Relaxed structures: Li2TaSbO6

Biaxial strain was applied to Li2TaSbO6 in the (0001) plane. Positive strain is tensile. Indices refer to the conventional cell of the ordered crystal (R3). The atoms and the rest of the lattice relaxed, so that the only stress is the imposed one.

Li2TaSbO6 (R3), -1% biaxial strain in the (0001) plane, relaxed in LDA (VASP):
{"group": "R3", "cell": {"a": 5.032, "c": 13.706}, "sites": [["Li", "3a", 0, 0, 0.2158], ["Li", "3a", 0, 0, 0.7206], ["O", "9b", 0.0116, 0.3711, 0.2629], ["O", "9b", 0.0129, 0.6421, 0.763], ["Sb", "3a", 0, 0, 0.505], ["Ta", "3a", 0, 0, 0.0043]]}

Li2TaSbO6 (R3), -0.5% biaxial strain in the (0001) plane, relaxed in LDA (VASP):
{"group": "R3", "cell": {"a": 5.058, "c": 13.659}, "sites": [["Li", "3a", 0, 0, 0.2168], ["Li", "3a", 0, 0, 0.7216], ["O", "9b", 0.0112, 0.3726, 0.2627], ["O", "9b", 0.0126, 0.6404, 0.7627], ["Sb", "3a", 0, 0, 0.5049], ["Ta", "3a", 0, 0, 0.0041]]}

Li2TaSbO6 (R3), +0.5% biaxial strain in the (0001) plane, relaxed in LDA (VASP):
{"group": "R3", "cell": {"a": 5.109, "c": 13.565}, "sites": [["Li", "3a", 0, 0, 0.2189], ["Li", "3a", 0, 0, 0.7238], ["O", "9b", 0.0104, 0.3754, 0.2621], ["O", "9b", 0.012, 0.6369, 0.7621], ["Sb", "3a", 0, 0, 0.5045], ["Ta", "3a", 0, 0, 0.0038]]}

Li2TaSbO6 (R3), +1% biaxial strain in the (0001) plane, relaxed in LDA (VASP):
{"group": "R3", "cell": {"a": 5.134, "c": 13.518}, "sites": [["Li", "3a", 0, 0, 0.2199], ["Li", "3a", 0, 0, 0.7249], ["O", "9b", 0.01, 0.3768, 0.2618], ["O", "9b", 0.0116, 0.6351, 0.7618], ["Sb", "3a", 0, 0, 0.5044], ["Ta", "3a", 0, 0, 0.0037]]}

Li2TaSbO6 (R3), +1% biaxial strain in the (0001) plane, other dimensions held, relaxed in LDA (VASP):
{"group": "R3", "cell": {"a": 5.134, "c": 13.611}, "sites": [["Li", "3a", 0, 0, 0.2197], ["Li", "3a", 0, 0, 0.7248], ["O", "9b", 0.0097, 0.3776, 0.2618], ["O", "9b", 0.0114, 0.6341, 0.7618], ["Sb", "3a", 0, 0, 0.5046], ["Ta", "3a", 0, 0, 0.0039]]}
